Crystal record: Sc3Rh3Ge2Si (P-62m)

This crystal was built from Sc3Ru3Ge2Si (P-62m) by replacing Ru by Rh.

Method
Structure relaxed by r2SCAN in a DFT program. Also run on that structure: the hybrid HSE06. Relaxed separately: PBEsol and the machine-learned potential MACE-MPA-0.

Computing times, on virtual CPUs of a shared AMD EPYC server
Method | k-points | One run
r2SCAN | 6×6×10 | 79 s on 1 CPU
PBEsol | 6×6×10 | 49 s on 1 CPU
HSE06 | 6×6×10 | 1.7 min on 8 CPUs
MACE-MPA-0 | n/a | under 1 s on 1 CPU
PBEsol+DMFT (w2dynamics) | 10×8×8 | not given
One run is the wall time to compute the 9-atom cell from scratch, at fixed geometry with those k-points, plus any analysis of its bands, orbitals and charges, which differs between methods. DMFT's k-points and times are for primitive cells, which can have fewer atoms, and one run covers its bands and all the iterations of its loop.

HSE06 tends to make a metal's bands too wide and its moments too large, so a GGA is often nearer to measurement. The density of states is a broadened average over interpolated bands, and can be 20% or more from the value at the Fermi level itself.

Structure
The crystal is hexagonal (P-62m). Its primitive cell in extended XYZ format, in Å:
9
Lattice="6.683 0 0 -3.3415 5.7876 0 0 0 3.7399" pbc="T T T"
Si 0 0 0
Sc -1.957 3.39 0
Sc 3.914 0 0
Sc 1.384 2.398 0
Ge 3.341 1.929 1.87
Ge 0 3.858 1.87
Rh -0.799 1.383 1.87
Rh 1.597 0 1.87
Rh 2.543 4.404 1.87

Properties
Property | r2SCAN | HSE06 | PBEsol | MACE-MPA-0
Formation energy (eV/atom) | −1.137 | n/a | −1.112 | −1.078
Volume per atom (Å³) | 16.07 | n/a | 15.74 | 16.33
Bulk modulus (GPa) | n/a | n/a | 160 | 144
Density of states at E_F (states/eV per atom) | 0.36 | 0.24 | 0.38 | n/a
Shear modulus (GPa) | n/a | n/a | 85 | 69
Debye temperature from elasticity (K) | n/a | n/a | 453 | 412
Highest phonon at Γ (cm⁻¹) | n/a | n/a | 374 | 363

It has no band gap in r2SCAN, and the states at the Fermi level are mainly Rh d and Sc d. It has none in HSE06 either. Dynamical mean-field theory (PBEsol+DMFT in w2dynamics; U = 4.5 eV and J = 0.67 eV on Rh d) describes the paramagnet at 600 K. Such results depend on U and J. The paramagnet is a Fermi liquid. It has a mass enhancement of 1.1 and no large unscreened d moment.

Stability
At 0 K, PBEsol finds an imaginary vibration in a supercell of 144 atoms, which may only come from too few k-points.